Crystal record: SrZnF4 (P4/mmm)

SrZnF4 was modelled from SrCaF4 (P4/mmm; itself made from CaF2 by substitution) by replacing Ca by Mg, then replacing Mg by Zn.

Method
PBEsol: plane-wave DFT (our DFT code), gave the structure
HSE06@PBE: hybrid DFT (GPAW), at the PBEsol geometry
r2SCAN+SOC: meta-GGA DFT (our DFT code), at the PBEsol geometry
SevenNet-l3i5: machine-learned potential, relaxed for itself

Computing times, on virtual CPUs of a shared Intel Xeon (Granite Rapids) server
Method | k-points | One run
PBEsol (our DFT code) | 7×7×5 | 5.1 s on 1 CPU
r2SCAN+SOC (our DFT code) | 7×7×5 | 88 s on 1 CPU
HSE06@PBE (GPAW) | 4×4×3 | not given
SevenNet-l3i5 | n/a | under 1 s on 1 CPU
One run is the wall time to compute the 6-atom cell from scratch, at fixed geometry with those k-points, plus any analysis of its bands, orbitals and charges, which differs between methods.

A machine-learned potential finds that this structure, once disturbed, distorts and gains at least 129 meV per atom.

Structure
The crystal is tetragonal (P4/mmm). Its primitive cell in extended XYZ format, in Å:
6
Lattice="3.7663 0 0 0 3.7663 0 0 0 5.5016" pbc="T T T"
F 1.883 0 3.976
F 1.883 0 1.526
F 0 1.883 1.526
F 0 1.883 3.976
Zn 1.883 1.883 2.751
Sr 0 0 0

Sr has 8 F at 2.42 Å; Zn has 8 F at 2.25 Å.

Properties
Property | Method and value
Band gap (eV) | PBEsol gives 3.98, HSE06@PBE gives 6.27, r2SCAN+SOC gives 4.80
Formation energy (eV/atom) | PBEsol gives −2.970, SevenNet-l3i5 gives −3.006
Volume per atom (Å³) | PBEsol gives 13.01, SevenNet-l3i5 gives 13.78
Harmonic-mean electron mass (m_e) | PBEsol gives 0.480
Mean electronic permittivity | PBEsol gives 2.61

In PBEsol the gap is indirect; the valence edge is mainly F p; the conduction edge is mainly Zn s.

Stability
At 0 K, PBEsol finds it unstable, with imaginary vibration at the zone centre (down to 97i cm⁻¹).